Crystal record: InGa2AlSe6 (R3)

This crystal was built from InGa2AlO6 (R3; itself made from Ga2O3 by substitution) by replacing O by Se.

Method
We optimised the atoms and lattice with plane-wave PBE in VASP, keeping the symmetry.

Computing times, on virtual CPUs of a shared server
Method | k-points | One run
PBE (VASP) | 7×7×7 | 4.5 min on 4 CPUs
One run is the wall time to compute the 10-atom cell from scratch, at fixed geometry with those k-points, plus any analysis of its bands, orbitals and charges, which differs between methods.

The density of states is a broadened average over interpolated bands, and can be 20% or more from the value at the Fermi level itself. The orbitals' densities at the program's own Fermi level add up to more than the PBE density of states. Two such values in three are over 10% too low, and some by half.

Structure
The crystal is trigonal, R3 (No. 146, hexagonal axes), with a = 6.661 Å, c = 18.043 Å. Its sites are Se 9b (0.6596, 0.0204, 0.0821), 9b (0.0230, 0.3014, 0.2523); Al 3a (0, 0, 0.3472); Ga 3a (0, 0, 0.6514), 3a (0, 0, 0.1377); In 3a (0, 0, 0.8608).

Properties
Property | PBE
Formation energy (eV/atom) | −0.501
Volume per atom (Å³) | 23.11
Density of states at E_F (states/eV per atom) | 0.02

It has no band gap in PBE. The machine-learned potential MACE-MPA-0 has no result, as it relaxes the crystal to another structure.